Crystal record: Zr3FeRh2 (P4/mmm)

This crystal was modelled from Hf3FeRh2 (P4/mmm) by replacing Hf by Zr.

How was it computed?
Our DFT code relaxed the cell in r2SCAN, with our DFT code's soft PAW datasets, plane waves to 500 eV, Gaussian smearing of 0.1 eV. That geometry also served for LDA (Quantum ESPRESSO). A copy was also relaxed with PBEsol (our DFT code) and the machine-learned potential SevenNet-0.

Computing times, on virtual CPUs of a shared AMD EPYC server
Method | k-points | One run
r2SCAN (our DFT code) | 11×11×4 | 75 s on 1 CPU
PBEsol (our DFT code) | 11×11×4 | 48 s on 1 CPU
LDA (Quantum ESPRESSO) | 11×11×4 | not given
LAK (VASP) | 11×11×4 | not given
SevenNet-0 | n/a | under 1 s on 1 CPU
PBEsol+DMFT (w2dynamics) | 12×12×4 | not given
One run is the wall time to compute the 6-atom cell from scratch, at fixed geometry with those k-points, plus any analysis of its bands, orbitals and charges, which differs between methods. DMFT's k-points and times are for primitive cells, which can have fewer atoms, and one run covers its bands and all the iterations of its loop.

r2SCAN tends to overstate a metal's moments. The density of states is a broadened average over interpolated bands, and can be 20% or more from the value at the Fermi level itself. The spins were started parallel, and another order may lie lower.

Where are the atoms?
The crystal is tetragonal (P4/mmm). Its primitive cell in POSCAR format:
Zr3FeRh2
1.0
3.2629 0 0
0 3.2629 0
0 0 9.7519
Fe Rh Zr
1 2 3
Direct
0.5 0.5 0.5
0.5 0.5 0.163
0.5 0.5 0.837
0 0 0
0 0 0.34
0 0 0.66

What does the calculation predict?
Property | r2SCAN | PBEsol | SevenNet-0 | LDA
Formation energy (eV/atom) | −0.584 | −0.583 | −0.603 | n/a
Spin moment per atom (μB) | 0.20 | 0.11 | n/a | 0.12
Volume per atom (Å³) | 17.30 | 16.65 | 17.19 | n/a
Bulk modulus (GPa) | n/a | 169 | 160 | n/a
Density of states at E_F (states/eV per atom) | 0.74 | 0.88 | n/a | 0.92
Shear modulus (GPa) | n/a | 35 | 24 | n/a
Debye temperature from elasticity (K) | n/a | 260 | 219 | n/a

It has no band gap in r2SCAN, and the states at the Fermi level are mainly Zr d and Rh d. OFR2 in the program VASP has no result, as it failed a test of convergence. Dynamical mean-field theory (PBEsol+DMFT in w2dynamics; U = 6.6 eV and J = 0.82 eV on Fe d; U = 4.5 eV and J = 0.67 eV on Rh d) describes the paramagnet at 600 K. Such results depend on U and J. The paramagnet is a metal whose quasiparticles are damped, so its mass enhancement is rough. It has a mass enhancement of 1.6 and unscreened d moments of up to 0.8 μB.

What is known of its stability?
At 0 K, r2SCAN finds no imaginary vibration at the zone centre, though SevenNet-0 finds it unstable, with imaginary vibration in a supercell of 24 atoms (down to 51i cm⁻¹).